Relaxed structures: ZrO2

The outermost plane of Zr on both faces of a (100) film of ZrO2 was replaced by Ti, Sn or Hf. The film has 15 atoms in its cell. They relaxed, at the in-plane lattice that an earlier step gave it.

A (100) film of ZrO2, about 9 Å thick, relaxed in PBEsol (VASP):
15
Lattice="3.5869 0 0 0 5.176 0 0 0 20.1737" pbc="T T F"
O 1.793 1.218 6.433
O 1.793 3.935 6.49
Zr 0 0.083 6.725
Zr 1.793 2.631 8.08
O 0 1.425 8.274
O 0 3.981 8.283
O 1.793 0.778 10.087
O 1.793 3.38 10.087
Zr 0 5.032 10.087
O 0 1.425 11.9
O 0 3.981 11.89
Zr 1.793 2.631 12.094
Zr 0 0.083 13.448
O 1.793 1.218 13.74
O 1.793 3.935 13.684

A (100) film of ZrO2, about 9 Å thick, with Ti for the outermost Zr, relaxed in PBEsol (VASP):
15
Lattice="3.5869 0 0 0 5.176 0 0 0 20.3068" pbc="T T F"
O 1.793 1.07 6.649
O 1.793 3.907 6.592
Ti 0 0.099 6.95
Zr 1.793 2.643 8.129
O 0 1.442 8.322
O 0 4.047 8.339
O 1.793 0.822 10.153
O 1.793 3.422 10.153
Zr 0 5.077 10.153
O 0 1.442 11.985
O 0 4.047 11.968
Zr 1.793 2.643 12.178
Ti 0 0.099 13.357
O 1.793 1.07 13.658
O 1.793 3.907 13.715

A (100) film of ZrO2, about 9 Å thick, with Sn for the outermost Zr, relaxed in PBEsol (VASP):
15
Lattice="3.5869 0 0 0 5.176 0 0 0 20.3068" pbc="T T F"
O 1.793 1.153 6.465
O 1.793 3.832 6.53
Sn 0 0.013 6.715
Zr 1.793 2.611 8.236
O 0 1.485 8.312
O 0 4.026 8.382
O 1.793 0.908 10.153
O 1.793 3.483 10.153
Zr 0 5.107 10.153
O 0 4.026 11.925
O 0 1.485 11.995
Zr 1.793 2.611 12.071
Sn 0 0.013 13.592
O 1.793 1.153 13.842
O 1.793 3.832 13.777

A (100) film of ZrO2, about 9 Å thick, with Hf for the outermost Zr, relaxed in PBEsol (VASP):
15
Lattice="3.5869 0 0 0 5.176 0 0 0 20.3068" pbc="T T F"
O 1.793 1.209 6.51
O 1.793 3.956 6.563
Hf 0 0.089 6.814
Zr 1.793 2.634 8.137
O 0 1.422 8.333
O 0 3.985 8.343
O 1.793 0.762 10.153
O 1.793 3.364 10.153
Zr 0 5.021 10.153
O 0 1.422 11.974
O 0 3.985 11.964
Zr 1.793 2.634 12.17
Hf 0 0.089 13.493
O 1.793 3.956 13.744
O 1.793 1.209 13.797
